Relaxed structures: SrTiO3

In SrTiO3, every Sr atom was replaced by Ca or Ba. Each began in the structure of SrTiO3, and the atoms and the lattice relaxed within its symmetry.

CaTiO3 (Pm-3m), held on the lattice of SrTiO3, relaxed in r2SCAN (GPAW):
{"group": "Pm-3m", "cell": {"a": 3.914}, "sites": [["Ca", "1a", 0, 0, 0], ["O", "3c", 0, 0.5, 0.5], ["Ti", "1b", 0.5, 0.5, 0.5]]}
